Relaxed structures: Sc3AlN4

In Sc3AlN4, one N atom in 16 (next to 6 Sc) was replaced by Si or S. All runs used one cell of 32 atoms, in which the atoms and the lattice relaxed.

Si substituting for N (next to 6 Sc) in Sc3AlN4 (Pm-3m), 1 in 16, relaxed in PBE (Quantum ESPRESSO):
{"group": "Im-3m", "cell": {"a": 8.998}, "sites": [["Al", "8c", 0.25, 0.25, 0.25], ["N", "6b", 0, 0, 0.5], ["N", "24h", 0, 0.2522, 0.2522], ["Sc", "12d", 0, 0.25, 0.5], ["Sc", "12e", 0, 0, 0.2673], ["Si", "2a", 0, 0, 0]]}

S substituting for N (next to 6 Sc) in Sc3AlN4 (Pm-3m), 1 in 16, relaxed in PBE (Quantum ESPRESSO):
{"group": "Im-3m", "cell": {"a": 8.963}, "sites": [["Al", "8c", 0.25, 0.25, 0.25], ["N", "6b", 0, 0, 0.5], ["N", "24h", 0, 0.251, 0.251], ["S", "2a", 0, 0, 0], ["Sc", "12d", 0, 0.25, 0.5], ["Sc", "12e", 0, 0, 0.2654]]}
